Crystal record: Ru2AsS (Pmm2)

Ru2AsS was derived from Ru2PS (Pmm2; itself made from TaS by substitution) by replacing P by As.

Method
LDA: plane-wave DFT, gave the structure
SevenNet-0: machine-learned potential, relaxed for itself

Computing times, on virtual CPUs of a shared Intel Xeon (Granite Rapids) server
Method | k-points | One run
LDA | 11×12×6 | 71 s on 1 CPU
SevenNet-0 | n/a | under 1 s on 1 CPU
One run is the wall time to compute the 4-atom cell from scratch, at fixed geometry with those k-points, plus any analysis of its bands, orbitals and charges, which differs between methods.

A machine-learned potential finds that this structure, once disturbed, distorts and gains at least 107 meV per atom. The density of states is a broadened average over interpolated bands, and can be 20% or more from the value at the Fermi level itself. The formation energy's elemental references include the S8 molecule. The Fermi velocity is from interpolated bands, which at times puts it 10 to 20% too low.

Structure
The crystal is orthorhombic (Pmm2). Its primitive cell in extended XYZ format, in Å:
4
Lattice="3.4992 0 0 0 2.8553 0 0 0 5.8557" pbc="T T T"
As 0 1.428 0.015
S 1.75 1.428 2.838
Ru 0 0 2.271
Ru 1.75 0 4.635

Stability
At 0 K, SevenNet-0 finds it unstable, with imaginary vibration at the zone centre (down to 59i cm⁻¹).

Properties
Method | Formation energy (eV/atom) | Volume per atom (Å³) | Density of states at E_F (states/eV per atom) | Mean Fermi velocity (10⁵ m/s)
LDA | −0.096 | 14.63 | 0.51 | 3.6
SevenNet-0 | −0.138 | 15.21 | n/a | n/a

It has no band gap in LDA, and the states at the Fermi level are mainly Ru d.